Computed properties of Cu6In3Al2GaO12 (P-31m)

This crystal was derived from Cu2InGaO4 (P-3m1; itself made from CuInO2 by substitution) by replacing 66.7% of the Ga by Al in an ordered pattern.

We optimised the atoms and lattice with plane-wave PBE in VASP, keeping the symmetry. We then ran PBE+U (Quantum ESPRESSO; U = 6 eV on Cu 3d with atomic projectors) on the result. For comparison we relaxed it with the machine-learned potential MACE-MPA-0.

Computing times, on virtual CPUs of a shared server
Method | k-points | One run
PBE (VASP) | 5×5×2 | not given
PBE+U (Quantum ESPRESSO) | 5×5×2 | 12 min on 4 CPUs
MACE-MPA-0 | n/a | under 1 s on 1 CPU
One run is the wall time to compute the 24-atom cell from scratch, at fixed geometry with those k-points, plus any analysis of its bands, orbitals and charges, which differs between methods.

Property | Method and value
Band gap (eV) | PBE gives 0.54, PBE+U gives 0.96
Formation energy (eV/atom) | PBE gives −1.399, MACE-MPA-0 gives −1.538
Volume per atom (Å³) | PBE gives 12.43, MACE-MPA-0 gives 12.50
Bulk modulus (GPa) | MACE-MPA-0 gives 129
Harmonic-mean electron mass (m_e) | PBE gives 0.494

In PBE the gap is nearly direct in this ordered cell; the valence edge is mainly Cu d; the conduction edge is mainly Cu d, In s and O s.

At 0 K, MACE-MPA-0 finds no imaginary vibration at the zone centre.

The crystal is trigonal, P-31m (No. 162), with a = 5.434 Å, c = 11.668 Å. Its sites are O 6k (0, 0.6553, 0.0793), 6k (0, 1/3, 0.6010); Cu 6k (0, 0.6612, 0.2394); Al 2c (1/3, 2/3, 0); Ga 1a (0, 0, 0); In 2d (1/3, 2/3, 1/2), 1b (0, 0, 1/2). Al has 6 O at 2.01 Å; In has 6 O at 2.16 Å; Ga has 6 O at 2.09 Å.